Relaxed structures: Ca5Ge3

In Ca5Ge3, one Ge atom in 12 (9-fold site) was replaced by Al or As. All runs used one cell of 32 atoms, in which the atoms and the lattice relaxed.

Ca5Ge3 (I4/mcm), relaxed in r2SCAN (our DFT code):
{"group": "I4/mcm", "cell": {"a": 7.69, "c": 14.813}, "sites": [["Ca", "4c", 0, 0, 0], ["Ca", "16l", 0.1794, 0.3206, 0.1392], ["Ge", "4a", 0, 0, 0.25], ["Ge", "8h", 0.1174, 0.3826, 0.5]]}

Ca5Ge3 (I4/mcm), relaxed in PBEsol (our DFT code):
{"group": "I4/mcm", "cell": {"a": 7.617, "c": 14.649}, "sites": [["Ca", "4c", 0, 0, 0], ["Ca", "16l", 0.1779, 0.3221, 0.1407], ["Ge", "4a", 0, 0, 0.25], ["Ge", "8h", 0.1182, 0.3818, 0.5]]}

Ca5Ge3 (I4/mcm), relaxed in r2SCAN+SOC (our DFT code):
{"group": "I4/mcm", "cell": {"a": 7.692, "c": 14.801}, "sites": [["Ca", "4c", 0, 0, 0], ["Ca", "16l", 0.1795, 0.3205, 0.1391], ["Ge", "4a", 0, 0, 0.25], ["Ge", "8h", 0.1174, 0.3826, 0.5]]}

Ca5Ge3 (I4/mcm), relaxed in LDA (CP2K):
{"group": "I4/mcm", "cell": {"a": 7.564, "c": 14.581}, "sites": [["Ca", "4c", 0, 0, 0], ["Ca", "16l", 0.1781, 0.3219, 0.1411], ["Ge", "4a", 0, 0, 0.25], ["Ge", "8h", 0.1177, 0.3823, 0.5]]}

Al substituting for Ge (9-fold site) in Ca5Ge3 (I4/mcm), 1 in 12, relaxed in r2SCAN (our DFT code):
{"group": "Amm2", "cell": {"a": 10.911, "b": 14.829, "c": 10.923}, "sites": [["Al", "2b", 0.5, 0, 0.6424], ["Ca", "4c", 0.2468, 0, 0.498], ["Ca", "4c", 0.251, 0, 0.9999], ["Ca", "4d", 0, 0.1394, 0.9277], ["Ca", "4d", 0, 0.1404, 0.5718], ["Ca", "4e", 0.5, 0.1403, 0.0735], ["Ca", "4e", 0.5, 0.1409, 0.4237], ["Ca", "8f", 0.1773, 0.1387, 0.2492], ["Ca", "8f", 0.3148, 0.1443, 0.7525], ["Ge", "2a", 0, 0, 0.1318], ["Ge", "2a", 0, 0, 0.3669], ["Ge", "2b", 0.5, 0, 0.8684], ["Ge", "4c", 0.1179, 0, 0.75], ["Ge", "4c", 0.3827, 0, 0.2503], ["Ge", "8f", 0.2497, 0.2499, 0.4985]]}

Al substituting for Ge (9-fold site) in Ca5Ge3 (I4/mcm), 1 in 12, relaxed in PBEsol (our DFT code):
{"group": "Amm2", "cell": {"a": 10.797, "b": 14.664, "c": 10.825}, "sites": [["Al", "2b", 0.5, 0, 0.6405], ["Ca", "4c", 0.2468, 0, 0.4978], ["Ca", "4c", 0.2511, 0, 0], ["Ca", "4d", 0, 0.141, 0.9267], ["Ca", "4d", 0, 0.1416, 0.5735], ["Ca", "4e", 0.5, 0.1418, 0.0748], ["Ca", "4e", 0.5, 0.1428, 0.4214], ["Ca", "8f", 0.1762, 0.1399, 0.249], ["Ca", "8f", 0.3161, 0.1459, 0.7528], ["Ge", "2a", 0, 0, 0.131], ["Ge", "2a", 0, 0, 0.3676], ["Ge", "2b", 0.5, 0, 0.8681], ["Ge", "4c", 0.1189, 0, 0.7504], ["Ge", "4c", 0.382, 0, 0.2502], ["Ge", "8f", 0.2501, 0.2495, 0.4991]]}

Al substituting for Ge (9-fold site) in Ca5Ge3 (I4/mcm), 1 in 12, relaxed in r2SCAN+SOC (our DFT code):
{"group": "Amm2", "cell": {"a": 10.911, "b": 14.824, "c": 10.923}, "sites": [["Al", "2b", 0.5, 0, 0.6425], ["Ca", "4c", 0.2468, 0, 0.498], ["Ca", "4c", 0.2511, 0, 0.9999], ["Ca", "4d", 0, 0.1392, 0.9277], ["Ca", "4d", 0, 0.1403, 0.5717], ["Ca", "4e", 0.5, 0.1402, 0.0735], ["Ca", "4e", 0.5, 0.1409, 0.4237], ["Ca", "8f", 0.1774, 0.1385, 0.2491], ["Ca", "8f", 0.3147, 0.1444, 0.7525], ["Ge", "2a", 0, 0, 0.1318], ["Ge", "2a", 0, 0, 0.367], ["Ge", "2b", 0.5, 0, 0.8683], ["Ge", "4c", 0.1179, 0, 0.75], ["Ge", "4c", 0.3827, 0, 0.2503], ["Ge", "8f", 0.2497, 0.2499, 0.4985]]}

Al substituting for Ge (9-fold site) in Ca5Ge3 (I4/mcm), 1 in 12, relaxed in LDA (CP2K):
{"group": "Amm2", "cell": {"a": 10.717, "b": 14.585, "c": 10.748}, "sites": [["Al", "2b", 0.5, 0, 0.6408], ["Ca", "4c", 0.247, 0, 0.4977], ["Ca", "4c", 0.2511, 0, 0.0001], ["Ca", "4d", 0, 0.1415, 0.9269], ["Ca", "4d", 0, 0.1419, 0.5733], ["Ca", "4e", 0.5, 0.1422, 0.0745], ["Ca", "4e", 0.5, 0.1429, 0.4217], ["Ca", "8f", 0.1764, 0.1405, 0.2491], ["Ca", "8f", 0.3163, 0.146, 0.7526], ["Ge", "2a", 0, 0, 0.1314], ["Ge", "2a", 0, 0, 0.3671], ["Ge", "2b", 0.5, 0, 0.8671], ["Ge", "4c", 0.1185, 0, 0.7505], ["Ge", "4c", 0.3823, 0, 0.2501], ["Ge", "8f", 0.2504, 0.2493, 0.4992]]}

As substituting for Ge (9-fold site) in Ca5Ge3 (I4/mcm), 1 in 12, relaxed in r2SCAN (our DFT code):
{"group": "Amm2", "cell": {"a": 10.832, "b": 14.848, "c": 10.82}, "sites": [["As", "2b", 0.5, 0, 0.6305], ["Ca", "4c", 0.2486, 0, 0.0007], ["Ca", "4c", 0.249, 0, 0.499], ["Ca", "4d", 0, 0.1399, 0.5725], ["Ca", "4d", 0, 0.1412, 0.9287], ["Ca", "4e", 0.5, 0.1412, 0.4242], ["Ca", "4e", 0.5, 0.1422, 0.0721], ["Ca", "8f", 0.1777, 0.14, 0.25], ["Ca", "8f", 0.3203, 0.1416, 0.7514], ["Ge", "2a", 0, 0, 0.1319], ["Ge", "2a", 0, 0, 0.3682], ["Ge", "2b", 0.5, 0, 0.8662], ["Ge", "4c", 0.1184, 0, 0.7509], ["Ge", "4c", 0.3821, 0, 0.2489], ["Ge", "8f", 0.2517, 0.2483, 0.5009]]}

As substituting for Ge (9-fold site) in Ca5Ge3 (I4/mcm), 1 in 12, relaxed in PBEsol (our DFT code):
{"group": "Amm2", "cell": {"a": 10.737, "b": 14.675, "c": 10.726}, "sites": [["As", "2b", 0.5, 0, 0.6297], ["Ca", "4c", 0.2486, 0, 0.0007], ["Ca", "4c", 0.2491, 0, 0.4991], ["Ca", "4d", 0, 0.1408, 0.5734], ["Ca", "4d", 0, 0.1421, 0.9278], ["Ca", "4e", 0.5, 0.142, 0.4236], ["Ca", "4e", 0.5, 0.1429, 0.0728], ["Ca", "8f", 0.1768, 0.141, 0.25], ["Ca", "8f", 0.3215, 0.1422, 0.7513], ["Ge", "2a", 0, 0, 0.1311], ["Ge", "2a", 0, 0, 0.3689], ["Ge", "2b", 0.5, 0, 0.8671], ["Ge", "4c", 0.1191, 0, 0.751], ["Ge", "4c", 0.3812, 0, 0.2489], ["Ge", "8f", 0.2517, 0.2484, 0.5009]]}

As substituting for Ge (9-fold site) in Ca5Ge3 (I4/mcm), 1 in 12, relaxed in r2SCAN+SOC (our DFT code):
{"group": "Amm2", "cell": {"a": 10.832, "b": 14.84, "c": 10.82}, "sites": [["As", "2b", 0.5, 0, 0.6305], ["Ca", "4c", 0.2486, 0, 0.0007], ["Ca", "4c", 0.249, 0, 0.499], ["Ca", "4d", 0, 0.1398, 0.5724], ["Ca", "4d", 0, 0.141, 0.9288], ["Ca", "4e", 0.5, 0.1412, 0.4242], ["Ca", "4e", 0.5, 0.1421, 0.0721], ["Ca", "8f", 0.1777, 0.1399, 0.25], ["Ca", "8f", 0.3203, 0.1415, 0.7514], ["Ge", "2a", 0, 0, 0.1318], ["Ge", "2a", 0, 0, 0.3682], ["Ge", "2b", 0.5, 0, 0.8662], ["Ge", "4c", 0.1185, 0, 0.7509], ["Ge", "4c", 0.3821, 0, 0.2489], ["Ge", "8f", 0.2517, 0.2483, 0.5009]]}

As substituting for Ge (9-fold site) in Ca5Ge3 (I4/mcm), 1 in 12, relaxed in LDA (CP2K):
{"group": "Amm2", "cell": {"a": 10.66, "b": 14.602, "c": 10.649}, "sites": [["As", "2b", 0.5, 0, 0.6298], ["Ca", "4c", 0.2485, 0, 0.0007], ["Ca", "4c", 0.2493, 0, 0.4992], ["Ca", "4d", 0, 0.1412, 0.5732], ["Ca", "4d", 0, 0.1426, 0.9281], ["Ca", "4e", 0.5, 0.1421, 0.4241], ["Ca", "4e", 0.5, 0.1435, 0.0727], ["Ca", "8f", 0.1771, 0.1415, 0.25], ["Ca", "8f", 0.3217, 0.1423, 0.751], ["Ge", "2a", 0, 0, 0.1317], ["Ge", "2a", 0, 0, 0.3684], ["Ge", "2b", 0.5, 0, 0.8671], ["Ge", "4c", 0.1186, 0, 0.751], ["Ge", "4c", 0.3817, 0, 0.2487], ["Ge", "8f", 0.2516, 0.2483, 0.5008]]}
